Relaxed structures: SnGe14Si

One point defect at a time was put into SnGe14Si: Ge vacancy (site 4 of 14); H interstitial; Cu interstitial. The perfect cell has 48 atoms. Its lattice was held, and the atoms relaxed.

SnGe14Si (R3m), relaxed in revPBE0:
{"group": "R3m", "cell": {"a": 4.059, "c": 79.583}, "sites": [["Ge", "3a", 0, 0, 0.0917], ["Ge", "3a", 0, 0, 0.2199], ["Ge", "3a", 0, 0, 0.2509], ["Ge", "3a", 0, 0, 0.3425], ["Ge", "3a", 0, 0, 0.3735], ["Ge", "3a", 0, 0, 0.4709], ["Ge", "3a", 0, 0, 0.5018], ["Ge", "3a", 0, 0, 0.5945], ["Ge", "3a", 0, 0, 0.6256], ["Ge", "3a", 0, 0, 0.717], ["Ge", "3a", 0, 0, 0.7481], ["Ge", "3a", 0, 0, 0.8453], ["Ge", "3a", 0, 0, 0.8763], ["Ge", "3a", 0, 0, 0.9988], ["Si", "3a", 0, 0, 0.9685], ["Sn", "3a", 0, 0, 0.125]]}

SnGe14Si (R3m), relaxed in HSE06:
{"group": "R3m", "cell": {"a": 4.047, "c": 79.298}, "sites": [["Ge", "3a", 0, 0, 0.0916], ["Ge", "3a", 0, 0, 0.2199], ["Ge", "3a", 0, 0, 0.2509], ["Ge", "3a", 0, 0, 0.3424], ["Ge", "3a", 0, 0, 0.3734], ["Ge", "3a", 0, 0, 0.4709], ["Ge", "3a", 0, 0, 0.5018], ["Ge", "3a", 0, 0, 0.5945], ["Ge", "3a", 0, 0, 0.6256], ["Ge", "3a", 0, 0, 0.717], ["Ge", "3a", 0, 0, 0.748], ["Ge", "3a", 0, 0, 0.8453], ["Ge", "3a", 0, 0, 0.8763], ["Ge", "3a", 0, 0, 0.9988], ["Si", "3a", 0, 0, 0.9685], ["Sn", "3a", 0, 0, 0.1249]]}

A neutral H interstitial in SnGe14Si (R3m), 48-atom cell, spin-polarized, relaxed in r2SCAN:
49
Lattice="0 7.004 0 6.0656 -3.502 0 -2.0219 -1.1673 -26.4143" pbc="T T T"
Ge 4.048 -2.332 -25.725
Ge 2.015 1.17 -25.727
Ge -0.001 4.662 -25.728
Ge 4.051 -2.331 -23.28
Ge 2.008 1.171 -23.282
Ge -0.004 4.655 -23.282
Ge -0.004 -0.02 -22.499
Ge 4.024 0.007 -22.499
Ge 2.033 3.508 -22.499
Ge -0.002 -0.05 -20.052
Ge 4 0.024 -20.052
Ge 2.062 3.525 -20.052
Ge -0.003 2.333 -19.52
Ge 2.019 -1.169 -19.186
Ge 4.041 2.333 -19.186
H 0 2.332 -17.886
Sn 2.022 -1.167 -16.527
Sn 4.043 2.335 -16.527
Sn 0.001 2.336 -15.97
Ge 3.949 -2.389 -15.376
Ge 2.117 1.112 -15.375
Ge -0.001 4.78 -15.376
Ge 4.021 -2.348 -12.935
Ge 2.055 1.153 -12.934
Ge 0.004 4.705 -12.934
Ge 2.006 3.493 -12.151
Ge 0.004 0.026 -12.149
Ge 4.068 -0.01 -12.149
Ge 0.002 0.013 -9.702
Ge 4.056 -0.005 -9.702
Ge 2.013 3.497 -9.703
Ge 2.023 -1.167 -8.926
Ge 0.001 2.336 -8.894
Ge 4.044 2.336 -8.926
Ge 2.025 -1.166 -6.478
Ge 0.003 2.337 -6.456
Ge 4.046 2.337 -6.478
Ge 4.044 -2.334 -5.683
Ge 2.027 1.166 -5.683
Ge 0.001 4.674 -5.683
Ge 4.042 -2.336 -3.232
Ge 2.022 1.164 -3.232
Ge -0.003 4.672 -3.232
Si -0.002 0 -2.492
Si 4.043 -0.002 -2.492
Si 2.019 3.5 -2.504
Ge -0.001 0 -0.1
Ge 4.044 -0.001 -0.1
Ge 2.021 3.501 -0.117

A neutral H interstitial in SnGe14Si (R3m), 48-atom cell, spin-polarized, relaxed in PBEsol:
49
Lattice="0 7.0062 0 6.0676 -3.5031 0 -2.0225 -1.1677 -26.3713" pbc="T T T"
Ge 4.048 -2.333 -25.69
Ge 2.015 1.17 -25.693
Ge -0.002 4.665 -25.693
Ge 4.05 -2.332 -23.244
Ge 2.008 1.172 -23.247
Ge -0.005 4.658 -23.247
Ge -0.005 -0.017 -22.467
Ge 4.027 0.006 -22.467
Ge 2.03 3.509 -22.466
Ge -0.003 -0.052 -20.019
Ge 3.998 0.025 -20.019
Ge 2.064 3.528 -20.018
Ge -0.004 2.334 -19.483
Ge 2.019 -1.169 -19.159
Ge 4.041 2.334 -19.159
H -0.002 2.335 -17.834
Sn 2.024 -1.168 -16.512
Sn 4.046 2.336 -16.512
Sn 0.003 2.336 -15.92
Ge 3.941 -2.397 -15.352
Ge 2.13 1.106 -15.352
Ge 0.001 4.793 -15.352
Ge 4.024 -2.349 -12.909
Ge 2.057 1.153 -12.909
Ge 0.006 4.706 -12.909
Ge 0.006 0.026 -12.131
Ge 4.072 -0.01 -12.131
Ge 2.007 3.493 -12.134
Ge 0.002 0.013 -9.682
Ge 4.058 -0.006 -9.682
Ge 2.015 3.498 -9.684
Ge 2.024 -1.168 -8.914
Ge 0.002 2.336 -8.881
Ge 4.046 2.336 -8.914
Ge 2.026 -1.167 -6.465
Ge 4.048 2.337 -6.465
Ge 0.004 2.337 -6.441
Ge 4.045 -2.336 -5.673
Ge 2.028 1.166 -5.673
Ge 0.002 4.676 -5.673
Ge 4.042 -2.337 -3.221
Ge 2.023 1.164 -3.221
Ge -0.004 4.673 -3.221
Si -0.003 0 -2.492
Si 4.044 -0.002 -2.492
Si 2.019 3.501 -2.504
Ge -0.001 0.001 -0.101
Ge 4.045 0 -0.101
Ge 2.021 3.503 -0.117

A neutral Cu interstitial in SnGe14Si (R3m), 48-atom cell, relaxed in r2SCAN:
49
Lattice="0 7.004 0 6.0656 -3.502 0 -2.0219 -1.1673 -26.4143" pbc="T T T"
Ge 4.041 -2.384 -25.733
Ge 2.02 1.118 -25.732
Ge -0.001 4.621 -25.733
Ge 4.044 -2.385 -23.281
Ge 2.021 1.12 -23.281
Ge 0.004 4.623 -23.283
Ge 0 -0.048 -22.492
Ge 4.046 -0.048 -22.504
Ge 2.022 3.453 -22.492
Ge 0.001 -0.045 -20.037
Ge 4.049 -0.046 -20.049
Ge 2.024 3.452 -20.037
Ge 2.029 -1.212 -19.26
Ge -0.003 2.289 -19.244
Ge 4.046 2.282 -19.246
Sn 2.088 -1.183 -16.616
Sn 0.012 2.311 -16.591
Sn 4.075 2.272 -16.594
Ge 4.064 -2.416 -15.485
Ge 2.011 1.145 -15.482
Ge 0.089 4.67 -15.504
Cu 4.124 -0.018 -14.778
Ge 4.017 -2.406 -13.017
Ge 1.984 1.117 -13.015
Ge -0.006 4.624 -13.031
Ge -0.029 -0.056 -12.215
Ge 4.015 -0.058 -12.204
Ge 1.994 3.443 -12.214
Ge -0.012 -0.051 -9.76
Ge 2.01 3.451 -9.759
Ge 4.036 -0.05 -9.736
Ge 2.007 -1.221 -8.961
Ge -0.006 2.28 -8.958
Ge 4.032 2.29 -8.958
Ge 2.015 -1.217 -6.507
Ge -0.007 2.284 -6.504
Ge 4.036 2.285 -6.505
Ge 4.036 -2.384 -5.715
Ge 2.015 1.116 -5.715
Ge -0.008 4.619 -5.716
Ge 4.038 -2.385 -3.257
Ge 2.016 1.117 -3.257
Ge -0.005 4.619 -3.258
Si -0.006 -0.05 -2.516
Si 4.038 -0.05 -2.517
Si 2.016 3.452 -2.516
Ge 4.042 -0.048 -0.12
Ge 2.02 3.453 -0.118
Ge -0.002 6.955 -0.118

A neutral Cu interstitial in SnGe14Si (R3m), 48-atom cell, relaxed in PBEsol:
49
Lattice="0 7.0062 0 6.0676 -3.5031 0 -2.0225 -1.1677 -26.3713" pbc="T T T"
Ge 4.042 -2.385 -25.696
Ge 2.019 1.118 -25.695
Ge -0.001 4.623 -25.697
Ge 4.046 -2.386 -23.244
Ge 2.022 1.121 -23.244
Ge 0.005 4.626 -23.246
Ge 0 -0.047 -22.456
Ge 4.049 -0.047 -22.473
Ge 2.023 3.454 -22.456
Ge 0 -0.044 -20
Ge 4.052 -0.045 -20.019
Ge 2.026 3.452 -20
Ge 2.031 -1.211 -19.236
Ge -0.004 2.291 -19.212
Ge 4.047 2.281 -19.214
Sn 2.117 -1.165 -16.599
Sn 0.011 2.325 -16.565
Sn 4.085 2.27 -16.568
Ge 4.076 -2.418 -15.457
Ge 2.016 1.156 -15.454
Ge 0.114 4.686 -15.483
Cu 4.141 -0.004 -14.748
Ge 4.007 -2.408 -12.995
Ge 1.979 1.106 -12.992
Ge -0.021 4.616 -13.016
Ge -0.041 -0.064 -12.199
Ge 4.006 -0.065 -12.178
Ge 1.983 3.436 -12.199
Ge -0.014 -0.054 -9.744
Ge 4.037 -0.051 -9.71
Ge 2.008 3.45 -9.744
Ge 2.005 -1.223 -8.948
Ge -0.006 2.277 -8.943
Ge 4.031 2.291 -8.944
Ge 2.014 -1.219 -6.494
Ge -0.009 2.283 -6.49
Ge 4.035 2.284 -6.49
Ge 4.035 -2.386 -5.704
Ge 2.014 1.115 -5.704
Ge -0.009 4.619 -5.707
Ge 4.038 -2.387 -3.246
Ge 2.016 1.117 -3.246
Ge -0.006 4.62 -3.248
Si -0.007 -0.052 -2.513
Si 4.039 -0.051 -2.515
Si 2.015 3.452 -2.513
Ge 4.044 -0.048 -0.119
Ge 2.02 3.454 -0.117
Ge -0.003 6.957 -0.117

A neutral Cu interstitial in SnGe14Si (R3m), 48-atom cell, relaxed in HSE06:
49
Lattice="0 7.0095 0 6.0704 -3.5048 0 -2.0235 -1.1683 -26.4326" pbc="T T T"
Ge 4.046 -2.385 -25.748
Ge 2.023 1.12 -25.748
Ge 0 4.626 -25.748
Ge 4.05 -2.385 -23.293
Ge 2.025 1.123 -23.293
Ge 0.005 4.628 -23.293
Ge 0.003 -0.046 -22.502
Ge 4.052 -0.046 -22.513
Ge 2.028 3.458 -22.502
Ge 4.051 -0.046 -20.053
Ge 0.002 -0.045 -20.041
Ge 2.027 3.456 -20.041
Ge 2.031 -1.212 -19.269
Ge -0.001 2.294 -19.26
Ge 4.051 2.285 -19.26
Sn 2.075 -1.188 -16.628
Sn -0.015 2.311 -16.611
Sn 4.061 2.259 -16.614
Ge 4.057 -2.436 -15.515
Ge 1.988 1.151 -15.512
Ge 0.077 4.668 -15.522
Cu 4.094 -0.031 -14.762
Ge 4.031 -2.401 -13.037
Ge 1.999 1.119 -13.036
Ge -0.001 4.628 -13.042
Ge -0.016 -0.052 -12.24
Ge 4.031 -0.054 -12.201
Ge 2.008 3.45 -12.24
Ge -0.007 -0.05 -9.778
Ge 2.016 3.455 -9.778
Ge 4.041 -0.05 -9.734
Ge 2.009 -1.223 -8.97
Ge 0.002 2.281 -8.969
Ge 4.04 2.296 -8.969
Ge 2.015 -1.219 -6.511
Ge -0.007 2.285 -6.51
Ge 4.039 2.287 -6.511
Ge 4.04 -2.386 -5.717
Ge 2.018 1.117 -5.717
Ge -0.008 4.622 -5.717
Ge 4.044 -2.385 -3.255
Ge 2.021 1.119 -3.255
Ge -0.003 4.624 -3.256
Si -0.002 -0.049 -2.515
Si 4.045 -0.049 -2.514
Si 2.021 3.456 -2.515
Ge 4.046 -0.048 -0.114
Ge 2.022 3.457 -0.114
Ge -0.001 6.961 -0.114
